Relaxed structures: Pb4SeTe3

One point defect at a time was put into Pb4SeTe3: Se vacancy; Se-on-Te antisite (site 2 of 2). The perfect cell has 32 atoms. Its lattice was held, and the atoms relaxed.

A neutral Se vacancy in Pb4SeTe3 (R-3m), 32-atom cell, relaxed in LDA (VASP):
{"group": "R-3m", "cell": {"a": 8.916, "c": 43.627}, "sites": [["Pb", "6c", 0, 0, 0.1235], ["Pb", "6c", 0, 0, 0.3706], ["Pb", "18h", 0.0013, 0.5006, 0.8769], ["Pb", "18h", 0.0069, 0.5035, 0.6307], ["Se", "9e", 0, 0.5, 0], ["Te", "3b", 0, 0, 0.5], ["Te", "6c", 0, 0, 0.2548], ["Te", "9d", 0, 0.5, 0.5], ["Te", "18h", 0.0022, 0.5011, 0.7467]]}

A neutral Se-on-Te antisite (site 2 of 2) in Pb4SeTe3 (R-3m), 32-atom cell, relaxed in LDA (VASP):
{"group": "R-3m", "cell": {"a": 8.916, "c": 43.627}, "sites": [["Pb", "6c", 0, 0, 0.1292], ["Pb", "6c", 0, 0, 0.3764], ["Pb", "18h", 0.0022, 0.5011, 0.8713], ["Pb", "18h", 0.01, 0.505, 0.6251], ["Se", "3a", 0, 0, 0], ["Se", "3b", 0, 0, 0.5], ["Se", "9d", 0, 0.5, 0.5], ["Te", "6c", 0, 0, 0.2498], ["Te", "9e", 0, 0.5, 0], ["Te", "18h", 0.0002, 0.5001, 0.7526]]}
